Relaxed structures: Zr5NbC5

A uniaxial stress strained Zr5NbC5 along [001]. Positive strain is tensile. Indices refer to the conventional cell of the ordered crystal (C2/m). The atoms and the rest of the lattice relaxed, so that the only stress is the imposed one.

Zr5NbC5 (C2/m), relaxed in PBEsol:
{"group": "C2/m", "cell": {"a": 10.314, "b": 4.623, "c": 6.551, "beta": 108.45}, "sites": [["C", "2d", 0, 0.5, 0.5], ["C", "4i", 0.1638, 0, 0.8293], ["C", "4i", 0.1658, 0, 0.3359], ["Nb", "2c", 0, 0, 0.5], ["Zr", "2a", 0, 0, 0], ["Zr", "4i", 0.1697, 0.5, 0.3441], ["Zr", "4i", 0.1744, 0.5, 0.8286]]}

Zr5NbC5 (C2/m), relaxed in r2SCAN+D3(BJ)-ATM:
{"group": "C2/m", "cell": {"a": 10.381, "b": 4.653, "c": 6.592, "beta": 108.41}, "sites": [["C", "2d", 0, 0.5, 0.5], ["C", "4i", 0.1634, 0, 0.8294], ["C", "4i", 0.1659, 0, 0.3358], ["Nb", "2c", 0, 0, 0.5], ["Zr", "2a", 0, 0, 0], ["Zr", "4i", 0.1699, 0.5, 0.3447], ["Zr", "4i", 0.1747, 0.5, 0.8284]]}

Zr5NbC5 (C2/m), relaxed in HSE06:
{"group": "C2/m", "cell": {"a": 10.351, "b": 4.641, "c": 6.576, "beta": 108.39}, "sites": [["C", "2d", 0, 0.5, 0.5], ["C", "4i", 0.1635, 0, 0.8294], ["C", "4i", 0.1654, 0, 0.3354], ["Nb", "2c", 0, 0, 0.5], ["Zr", "2a", 0, 0, 0], ["Zr", "4i", 0.1703, 0.5, 0.3457], ["Zr", "4i", 0.1751, 0.5, 0.828]]}

Zr5NbC5 (C2/m), relaxed in HSEsol:
{"group": "C2/m", "cell": {"a": 10.296, "b": 4.616, "c": 6.541, "beta": 108.4}, "sites": [["C", "2d", 0, 0.5, 0.5], ["C", "4i", 0.1636, 0, 0.8293], ["C", "4i", 0.1654, 0, 0.3356], ["Nb", "2c", 0, 0, 0.5], ["Zr", "2a", 0, 0, 0], ["Zr", "4i", 0.1702, 0.5, 0.3453], ["Zr", "4i", 0.1749, 0.5, 0.8282]]}

Zr5NbC5 (C2/m), -0.75% uniaxial strain along [001], relaxed in r2SCAN:
{"group": "C2/m", "cell": {"a": 10.415, "b": 4.67, "c": 6.559, "beta": 108.26}, "sites": [["C", "2d", 0, 0.5, 0.5], ["C", "4i", 0.1633, 0, 0.8293], ["C", "4i", 0.1659, 0, 0.3358], ["Nb", "2c", 0, 0, 0.5], ["Zr", "2a", 0, 0, 0], ["Zr", "4i", 0.1701, 0.5, 0.3445], ["Zr", "4i", 0.1748, 0.5, 0.8288]]}

Zr5NbC5 (C2/m), -0.75% uniaxial strain along [001], relaxed in PBEsol:
{"group": "C2/m", "cell": {"a": 10.327, "b": 4.629, "c": 6.502, "beta": 108.28}, "sites": [["C", "2d", 0, 0.5, 0.5], ["C", "4i", 0.1636, 0, 0.8292], ["C", "4i", 0.1659, 0, 0.3359], ["Nb", "2c", 0, 0, 0.5], ["Zr", "2a", 0, 0, 0], ["Zr", "4i", 0.1698, 0.5, 0.3436], ["Zr", "4i", 0.1743, 0.5, 0.829]]}

Zr5NbC5 (C2/m), -0.75% uniaxial strain along [001], relaxed in r2SCAN+D3(BJ)-ATM:
{"group": "C2/m", "cell": {"a": 10.392, "b": 4.659, "c": 6.543, "beta": 108.25}, "sites": [["C", "2d", 0, 0.5, 0.5], ["C", "4i", 0.1633, 0, 0.8293], ["C", "4i", 0.166, 0, 0.3359], ["Nb", "2c", 0, 0, 0.5], ["Zr", "2a", 0, 0, 0], ["Zr", "4i", 0.17, 0.5, 0.3442], ["Zr", "4i", 0.1746, 0.5, 0.8289]]}

Zr5NbC5 (C2/m), -0.75% uniaxial strain along [001], relaxed in HSE06:
{"group": "C2/m", "cell": {"a": 10.361, "b": 4.647, "c": 6.528, "beta": 108.24}, "sites": [["C", "2d", 0, 0.5, 0.5], ["C", "4i", 0.1634, 0, 0.8293], ["C", "4i", 0.1655, 0, 0.3355], ["Nb", "2c", 0, 0, 0.5], ["Zr", "2a", 0, 0, 0], ["Zr", "4i", 0.1703, 0.5, 0.3451], ["Zr", "4i", 0.175, 0.5, 0.8285]]}

Zr5NbC5 (C2/m), -0.75% uniaxial strain along [001], relaxed in HSEsol:
{"group": "C2/m", "cell": {"a": 10.307, "b": 4.622, "c": 6.492, "beta": 108.24}, "sites": [["C", "2d", 0, 0.5, 0.5], ["C", "4i", 0.1635, 0, 0.8292], ["C", "4i", 0.1655, 0, 0.3356], ["Nb", "2c", 0, 0, 0.5], ["Zr", "2a", 0, 0, 0], ["Zr", "4i", 0.1702, 0.5, 0.3447], ["Zr", "4i", 0.1748, 0.5, 0.8287]]}

Zr5NbC5 (C2/m), +0.75% uniaxial strain along [001], relaxed in r2SCAN:
{"group": "C2/m", "cell": {"a": 10.395, "b": 4.658, "c": 6.658, "beta": 108.57}, "sites": [["C", "2d", 0, 0.5, 0.5], ["C", "4i", 0.1636, 0, 0.8295], ["C", "4i", 0.1659, 0, 0.3357], ["Nb", "2c", 0, 0, 0.5], ["Zr", "2a", 0, 0, 0], ["Zr", "4i", 0.1699, 0.5, 0.3457], ["Zr", "4i", 0.1751, 0.5, 0.8278]]}

Zr5NbC5 (C2/m), +0.75% uniaxial strain along [001], relaxed in PBEsol:
{"group": "C2/m", "cell": {"a": 10.302, "b": 4.618, "c": 6.6, "beta": 108.61}, "sites": [["C", "2d", 0, 0.5, 0.5], ["C", "4i", 0.1639, 0, 0.8294], ["C", "4i", 0.1657, 0, 0.3359], ["Nb", "2c", 0, 0, 0.5], ["Zr", "2a", 0, 0, 0], ["Zr", "4i", 0.1697, 0.5, 0.3447], ["Zr", "4i", 0.1745, 0.5, 0.8281]]}

Zr5NbC5 (C2/m), +0.75% uniaxial strain along [001], relaxed in r2SCAN+D3(BJ)-ATM:
{"group": "C2/m", "cell": {"a": 10.371, "b": 4.647, "c": 6.642, "beta": 108.57}, "sites": [["C", "2d", 0, 0.5, 0.5], ["C", "4i", 0.1635, 0, 0.8295], ["C", "4i", 0.1659, 0, 0.3357], ["Nb", "2c", 0, 0, 0.5], ["Zr", "2a", 0, 0, 0], ["Zr", "4i", 0.1698, 0.5, 0.3453], ["Zr", "4i", 0.1749, 0.5, 0.8279]]}

Zr5NbC5 (C2/m), +0.75% uniaxial strain along [001], relaxed in HSE06:
{"group": "C2/m", "cell": {"a": 10.342, "b": 4.635, "c": 6.627, "beta": 108.55}, "sites": [["C", "2d", 0, 0.5, 0.5], ["C", "4i", 0.1636, 0, 0.8296], ["C", "4i", 0.1654, 0, 0.3354], ["Nb", "2c", 0, 0, 0.5], ["Zr", "2a", 0, 0, 0], ["Zr", "4i", 0.1702, 0.5, 0.3463], ["Zr", "4i", 0.1753, 0.5, 0.8275]]}

Zr5NbC5 (C2/m), +0.75% uniaxial strain along [001], relaxed in HSEsol:
{"group": "C2/m", "cell": {"a": 10.286, "b": 4.611, "c": 6.59, "beta": 108.55}, "sites": [["C", "2d", 0, 0.5, 0.5], ["C", "4i", 0.1637, 0, 0.8295], ["C", "4i", 0.1654, 0, 0.3355], ["Nb", "2c", 0, 0, 0.5], ["Zr", "2a", 0, 0, 0], ["Zr", "4i", 0.1701, 0.5, 0.3459], ["Zr", "4i", 0.175, 0.5, 0.8277]]}

Zr5NbC5 (C2/m), +1.5% uniaxial strain along [001], relaxed in r2SCAN:
{"group": "C2/m", "cell": {"a": 10.387, "b": 4.651, "c": 6.707, "beta": 108.73}, "sites": [["C", "2d", 0, 0.5, 0.5], ["C", "4i", 0.1637, 0, 0.8297], ["C", "4i", 0.1658, 0, 0.3357], ["Nb", "2c", 0, 0, 0.5], ["Zr", "2a", 0, 0, 0], ["Zr", "4i", 0.1698, 0.5, 0.3463], ["Zr", "4i", 0.1752, 0.5, 0.8273]]}

Zr5NbC5 (C2/m), +1.5% uniaxial strain along [001], relaxed in PBEsol:
{"group": "C2/m", "cell": {"a": 10.29, "b": 4.613, "c": 6.649, "beta": 108.78}, "sites": [["C", "2d", 0, 0.5, 0.5], ["C", "4i", 0.164, 0, 0.8295], ["C", "4i", 0.1657, 0, 0.3358], ["Nb", "2c", 0, 0, 0.5], ["Zr", "2a", 0, 0, 0], ["Zr", "4i", 0.1696, 0.5, 0.3453], ["Zr", "4i", 0.1746, 0.5, 0.8276]]}

Zr5NbC5 (C2/m), +1.5% uniaxial strain along [001], relaxed in r2SCAN+D3(BJ)-ATM:
{"group": "C2/m", "cell": {"a": 10.362, "b": 4.641, "c": 6.691, "beta": 108.73}, "sites": [["C", "2d", 0, 0.5, 0.5], ["C", "4i", 0.1637, 0, 0.8297], ["C", "4i", 0.1658, 0, 0.3357], ["Nb", "2c", 0, 0, 0.5], ["Zr", "2a", 0, 0, 0], ["Zr", "4i", 0.1697, 0.5, 0.3459], ["Zr", "4i", 0.175, 0.5, 0.8274]]}

Zr5NbC5 (C2/m), +1.5% uniaxial strain along [001], relaxed in HSE06:
{"group": "C2/m", "cell": {"a": 10.333, "b": 4.629, "c": 6.676, "beta": 108.71}, "sites": [["C", "2d", 0, 0.5, 0.5], ["C", "4i", 0.1637, 0, 0.8297], ["C", "4i", 0.1653, 0, 0.3353], ["Nb", "2c", 0, 0, 0.5], ["Zr", "2a", 0, 0, 0], ["Zr", "4i", 0.1701, 0.5, 0.3469], ["Zr", "4i", 0.1754, 0.5, 0.827]]}

Zr5NbC5 (C2/m), +1.5% uniaxial strain along [001], relaxed in HSEsol:
{"group": "C2/m", "cell": {"a": 10.276, "b": 4.605, "c": 6.639, "beta": 108.71}, "sites": [["C", "2d", 0, 0.5, 0.5], ["C", "4i", 0.1638, 0, 0.8296], ["C", "4i", 0.1653, 0, 0.3354], ["Nb", "2c", 0, 0, 0.5], ["Zr", "2a", 0, 0, 0], ["Zr", "4i", 0.17, 0.5, 0.3465], ["Zr", "4i", 0.1752, 0.5, 0.8272]]}

Zr5NbC5 (C2/m), +1.5% uniaxial strain along [001], other dimensions held, relaxed in r2SCAN:
{"group": "C2/m", "cell": {"a": 10.42, "b": 4.664, "c": 6.707, "beta": 108.67}, "sites": [["C", "2d", 0, 0.5, 0.5], ["C", "4i", 0.1636, 0, 0.8297], ["C", "4i", 0.1658, 0, 0.3356], ["Nb", "2c", 0, 0, 0.5], ["Zr", "2a", 0, 0, 0], ["Zr", "4i", 0.17, 0.5, 0.3465], ["Zr", "4i", 0.1754, 0.5, 0.8273]]}

Zr5NbC5 (C2/m), +1.5% uniaxial strain along [001], other dimensions held, relaxed in PBEsol:
{"group": "C2/m", "cell": {"a": 10.329, "b": 4.623, "c": 6.649, "beta": 108.71}, "sites": [["C", "2d", 0, 0.5, 0.5], ["C", "4i", 0.1639, 0, 0.8295], ["C", "4i", 0.1656, 0, 0.3358], ["Nb", "2c", 0, 0, 0.5], ["Zr", "2a", 0, 0, 0], ["Zr", "4i", 0.1697, 0.5, 0.3455], ["Zr", "4i", 0.1748, 0.5, 0.8276]]}

Zr5NbC5 (C2/m), +1.5% uniaxial strain along [001], other dimensions held, relaxed in r2SCAN+D3(BJ)-ATM:
{"group": "C2/m", "cell": {"a": 10.396, "b": 4.653, "c": 6.691, "beta": 108.67}, "sites": [["C", "2d", 0, 0.5, 0.5], ["C", "4i", 0.1636, 0, 0.8296], ["C", "4i", 0.1658, 0, 0.3357], ["Nb", "2c", 0, 0, 0.5], ["Zr", "2a", 0, 0, 0], ["Zr", "4i", 0.1698, 0.5, 0.3461], ["Zr", "4i", 0.1752, 0.5, 0.8274]]}

Zr5NbC5 (C2/m), +1.5% uniaxial strain along [001], other dimensions held, relaxed in HSE06:
{"group": "C2/m", "cell": {"a": 10.366, "b": 4.641, "c": 6.676, "beta": 108.66}, "sites": [["C", "2d", 0, 0.5, 0.5], ["C", "4i", 0.1636, 0, 0.8296], ["C", "4i", 0.1653, 0, 0.3353], ["Nb", "2c", 0, 0, 0.5], ["Zr", "2a", 0, 0, 0], ["Zr", "4i", 0.1702, 0.5, 0.347], ["Zr", "4i", 0.1756, 0.5, 0.827]]}

Zr5NbC5 (C2/m), +1.5% uniaxial strain along [001], other dimensions held, relaxed in HSEsol:
{"group": "C2/m", "cell": {"a": 10.312, "b": 4.616, "c": 6.639, "beta": 108.66}, "sites": [["C", "2d", 0, 0.5, 0.5], ["C", "4i", 0.1637, 0, 0.8295], ["C", "4i", 0.1653, 0, 0.3354], ["Nb", "2c", 0, 0, 0.5], ["Zr", "2a", 0, 0, 0], ["Zr", "4i", 0.1701, 0.5, 0.3466], ["Zr", "4i", 0.1754, 0.5, 0.8272]]}
